Relaxed structures: Ti2MoGa2

Films of Ti2MoGa2 were cut with (100) or (101) faces. Each has the bulk's composition, and bare surfaces. Indices refer to the conventional cell of the ordered crystal (P4/mbm). The in-plane lattice was held at the bulk's, and all atoms relaxed.

The (100) surface of Ti2MoGa2 (P4/mbm), 13.5 Å film, relaxed in r2SCAN:
20
Lattice="6.769 0 0 0 3.4161 0 0 0 25.4827" pbc="T T F"
Ga 0.792 1.708 6.452
Ti 5.161 0 6.688
Mo 3.403 1.708 7.658
Ga 6.014 1.708 8.497
Ti 1.37 0 8.599
Ti 4.733 0 9.914
Ga 2.558 1.708 10.144
Mo 0.032 1.708 11.029
Ga 4.258 1.708 11.92
Ti 2.139 0 12.162
Ti 5.523 0 13.32
Ga 0.874 1.708 13.562
Mo 3.416 1.708 14.453
Ga 5.943 1.708 15.339
Ti 1.348 0 15.569
Ti 4.754 0 16.883
Ga 2.63 1.708 16.986
Mo 0.019 1.708 17.824
Ti 1.777 0 18.795
Ga 4.177 1.708 19.03

The (100) surface of Ti2MoGa2 (P4/mbm), 13.5 Å film, relaxed in PBEsol:
20
Lattice="6.7345 0 0 0 3.3817 0 0 0 25.4827" pbc="T T F"
Ga 0.788 1.691 6.448
Ti 5.092 0 6.719
Mo 3.396 1.691 7.685
Ga 6.001 1.691 8.514
Ti 1.395 0 8.586
Ti 4.715 0 9.932
Ga 2.542 1.691 10.152
Mo 0.028 1.691 11.038
Ga 4.234 1.691 11.928
Ti 2.114 0 12.149
Ti 5.481 0 13.334
Ga 0.866 1.691 13.555
Mo 3.395 1.691 14.445
Ga 5.91 1.691 15.33
Ti 1.348 0 15.55
Ti 4.763 0 16.896
Ga 2.634 1.691 16.969
Mo 0.029 1.691 17.797
Ti 1.725 0 18.764
Ga 4.155 1.691 19.035

The (101) surface of Ti2MoGa2 (P4/mbm), 12.1 Å film, relaxed in r2SCAN:
40
Lattice="6.769 0 0 0 7.5821 0 0 0 24.6457" pbc="T T F"
Ga 2.622 5.628 6.683
Ti 5.257 2.251 6.829
Mo 6.743 6.662 7.228
Ga 4.176 7.53 7.177
Ga 0.955 1.53 7.739
Ti 0.807 4.189 7.676
Ti 4.862 5.036 8.116
Mo 3.429 2.205 8.546
Ti 2.142 7.124 8.976
Ga 5.939 2.887 9.188
Ti 5.687 0.263 9.335
Ga 2.545 4.538 9.538
Mo 6.759 5.256 10.083
Ti 1.449 2.443 10.515
Ga 4.217 6.09 10.467
Ti 4.499 3.514 11.131
Ga 0.887 7.503 11.153
Mo 3.388 0.767 11.526
Ga 5.924 1.543 11.816
Ti 2.172 5.521 12.077
Ti 5.557 6.564 12.569
Ga 2.54 2.959 12.83
Mo 0.003 3.736 13.12
Ti 1.114 0.988 13.515
Ga 4.272 4.582 13.493
Ti 4.834 2.06 14.13
Ga 0.833 5.995 14.178
Mo 3.374 6.828 14.562
Ga 5.929 7.547 15.108
Ti 2.302 4.24 15.31
Ga 2.555 1.615 15.458
Ti 5.527 4.96 15.67
Mo 0.044 2.298 16.1
Ti 1.478 7.048 16.529
Ga 4.339 2.972 16.907
Ti 4.191 0.314 16.969
Mo 3.358 5.422 17.417
Ga 0.791 4.555 17.469
Ti 1.872 2.252 17.817
Ga 6.007 6.457 17.963

The (101) surface of Ti2MoGa2 (P4/mbm), 12.1 Å film, relaxed in PBEsol:
40
Lattice="6.7345 0 0 0 7.5359 0 0 0 24.6457" pbc="T T F"
Ga 2.616 5.57 6.716
Ti 5.195 2.259 6.886
Ga 4.155 7.471 7.248
Mo 6.713 6.592 7.303
Ti 0.788 4.153 7.701
Ga 0.964 1.512 7.755
Ti 4.839 4.979 8.165
Mo 3.422 2.185 8.592
Ti 2.104 7.044 8.997
Ga 5.929 2.848 9.23
Ti 5.675 0.243 9.369
Ga 2.522 4.494 9.555
Mo 6.724 5.211 10.113
Ti 1.461 2.401 10.526
Ga 4.19 6.047 10.485
Ti 4.463 3.486 11.134
Ga 0.89 7.445 11.174
Mo 3.377 0.757 11.536
Ga 5.897 1.542 11.815
Ti 2.155 5.467 12.076
Ti 5.522 6.544 12.569
Ga 2.53 2.933 12.83
Mo 0.01 3.719 13.109
Ti 1.095 0.989 13.511
Ga 4.257 4.566 13.472
Ti 4.829 2.074 14.12
Ga 0.823 5.964 14.161
Mo 3.357 6.8 14.533
Ga 5.889 7.517 15.091
Ti 2.308 4.232 15.276
Ga 2.562 1.627 15.415
Ti 5.471 4.967 15.648
Mo 0.055 2.29 16.054
Ti 1.471 7.032 16.481
Ti 4.156 0.322 16.945
Ga 4.331 2.963 16.89
Mo 3.346 5.419 17.343
Ga 0.788 4.54 17.397
Ti 1.827 2.216 17.76
Ga 5.983 6.441 17.93
